Relaxed structures: Zr3MoC4

The amount of B in Zr3MoC4 was varied, by putting it in place of one C atom (next to 3 Mo and 3 Zr) in cells of 32 and 8 atoms. In each cell the atoms and the lattice relaxed.

B substituting for C (next to 3 Mo and 3 Zr) in Zr3MoC4 (R-3m), 6.25% B, relaxed in r2SCAN (VASP):
{"group": "R3m", "cell": {"a": 6.538, "c": 32.044}, "sites": [["B", "3a", 0, 0, 0.6302], ["C", "3a", 0, 0, 0.1235], ["C", "3a", 0, 0, 0.3716], ["C", "3a", 0, 0, 0.8759], ["C", "9b", 0.0008, 0.5004, 0.8761], ["C", "9b", 0.1667, 0.3333, 0.4568], ["C", "9b", 0.1669, 0.3339, 0.9622], ["C", "9b", 0.1675, 0.3351, 0.7044], ["Mo", "3a", 0, 0, 0.0004], ["Mo", "9b", 0.0058, 0.5029, 0.0003], ["Zr", "3a", 0, 0, 0.2524], ["Zr", "3a", 0, 0, 0.5003], ["Zr", "3a", 0, 0, 0.7469], ["Zr", "9b", 0.0005, 0.5002, 0.7476], ["Zr", "9b", 0.1668, 0.3336, 0.8332], ["Zr", "9b", 0.1684, 0.3368, 0.5856]]}

B substituting for C (next to 3 Mo and 3 Zr) in Zr3MoC4 (R-3m), 6.25% B, relaxed in PBEsol (VASP):
{"group": "R3m", "cell": {"a": 6.484, "c": 31.796}, "sites": [["B", "3a", 0, 0, 0.3696], ["C", "3a", 0, 0, 0.124], ["C", "3a", 0, 0, 0.6284], ["C", "3a", 0, 0, 0.8765], ["C", "9b", 0.0002, 0.5001, 0.8766], ["C", "9b", 0.0007, 0.5004, 0.371], ["C", "9b", 0.0016, 0.5008, 0.6292], ["C", "9b", 0.1669, 0.3339, 0.4572], ["Mo", "3a", 0, 0, 0.9996], ["Mo", "9b", 0.1708, 0.3415, 0.3329], ["Zr", "3a", 0, 0, 0.2531], ["Zr", "3a", 0, 0, 0.4997], ["Zr", "3a", 0, 0, 0.7476], ["Zr", "9b", 0.0004, 0.5002, 0.5002], ["Zr", "9b", 0.0038, 0.5019, 0.7478], ["Zr", "9b", 0.1669, 0.3339, 0.5857]]}

B substituting for C (next to 3 Mo and 3 Zr) in Zr3MoC4 (R-3m), 25% B, relaxed in r2SCAN (VASP):
8
Lattice="-1.6401 2.8407 0 1.6401 2.8407 0 0 1.8938 -10.7796" pbc="T T T"
Mo 0 1.894 -10.728
C 0 3.788 -9.527
Zr 0 5.681 -8.146
C 0 1.894 -6.794
Zr 0 3.788 -5.401
C 0 5.681 -4.045
Zr 0 1.894 -2.674
B 0 3.788 -1.194

B substituting for C (next to 3 Mo and 3 Zr) in Zr3MoC4 (R-3m), 25% B, relaxed in PBEsol (VASP):
8
Lattice="-1.626 2.8164 0 1.626 2.8164 0 0 1.8776 -10.6948" pbc="T T T"
Mo 0 1.878 -10.636
C 0 3.755 -9.456
Zr 0 5.633 -8.086
C 0 1.878 -6.738
Zr 0 3.755 -5.363
C 0 5.633 -4.008
Zr 0 1.878 -2.654
B 0 3.755 -1.186
